Relaxed structures: ZrPtS4

In ZrPtS4, one Zr atom in 4 was replaced by Nb or Bi. All runs used one cell of 24 atoms, in which the atoms and the lattice relaxed.

Nb substituting for Zr in ZrPtS4 (P3m1), 1 in 4, spin-polarized, relaxed in PBE+D3(BJ) (VASP):
{"group": "P3m1", "cell": {"a": 7.096, "c": 10.95}, "sites": [["Nb", "1a", 0, 0, 0.1267], ["Pt", "1b", "1/3", "2/3", 0.6246], ["Pt", "3d", 0.3333, 0.1666, 0.6255], ["S", "1a", 0, 0, 0.7373], ["S", "1b", "1/3", "2/3", 0.2617], ["S", "1c", "2/3", "1/3", 0.5131], ["S", "1c", "2/3", "1/3", 0.987], ["S", "3d", 0.0007, 0.5003, 0.7371], ["S", "3d", 0.1613, 0.3226, 0.9891], ["S", "3d", 0.1663, 0.3325, 0.5129], ["S", "3d", 0.3241, 0.162, 0.2609], ["Zr", "3d", 0.0003, 0.5001, 0.1244]]}

Bi substituting for Zr in ZrPtS4 (P3m1), 1 in 4, relaxed in PBE+D3(BJ) (VASP):
{"group": "P3m1", "cell": {"a": 7.288, "c": 10.619}, "sites": [["Bi", "1a", 0, 0, 0.1171], ["Pt", "1b", "1/3", "2/3", 0.6287], ["Pt", "3d", 0.3332, 0.1666, 0.6285], ["S", "1a", 0, 0, 0.7389], ["S", "1b", "1/3", "2/3", 0.2614], ["S", "1c", "2/3", "1/3", 0.517], ["S", "1c", "2/3", "1/3", 0.9843], ["S", "3d", 0.1668, 0.3336, 0.5179], ["S", "3d", 0.1782, 0.3563, 0.9785], ["S", "3d", 0.3519, 0.1759, 0.2643], ["S", "3d", 0.5002, 0.0004, 0.7377], ["Zr", "3d", 0.5004, 0.0008, 0.124]]}
